Crystal record: HfW2VO8 (C222)

This crystal was modelled from HfTi2VO8 (C222; itself made from TiO2 by substitution) by replacing Ti by W.

How was it computed?
The geometry is from r2SCAN (VASP, 520 eV cutoff) under symmetry constraints.

Computing times, on virtual CPUs of a shared Intel Xeon server
Method | k-points | One run
r2SCAN (VASP) | 6×6×6 | 3.1 min on 4 CPUs
SCAN (VASP) | 6×6×6 | 5.8 min on 2 CPUs
One run is the wall time to compute the 12-atom cell from scratch, at fixed geometry with those k-points, plus any analysis of its bands, orbitals and charges, which differs between methods.

A machine-learned potential finds that this structure, once disturbed, distorts and gains at least 7 meV per atom. The density of states is a broadened average over interpolated bands, and can be 20% or more from the value at the Fermi level itself. A review of the runs doubts the formation energy, volume per atom and density of states from r2SCAN (VASP) and SCAN (VASP), as a missing or small moment may come from starting with too little spin, or none.

Where are the atoms?
The crystal is orthorhombic (C222). Its primitive cell in extended XYZ format, in Å:
12
Lattice="0 4.3262 2.8023 0 -4.3262 2.8023 5.619 0 0" pbc="T T T"
O 4.239 -0.118 4.235
O 0 -2.173 2.802
O 4.239 0.118 1.369
O 0 2.173 2.802
O 1.38 -0.118 1.369
O 2.809 2.085 2.802
O 1.38 0.118 4.235
O 2.809 -2.085 2.802
W 4.319 2.163 1.401
W 1.3 -2.163 1.401
V 0 0 0
Hf 2.809 0 2.802

What does the calculation predict?
Property | r2SCAN
Formation energy (eV/atom) | −2.491
Volume per atom (Å³) | 11.35
Density of states within 0.4 eV of E_F (states/eV per atom) | 0.26

It has no band gap in r2SCAN, and the states at the Fermi level are mainly W d and V d. The machine-learned potential PET-OMat-S has no result, as it relaxes the crystal to another structure.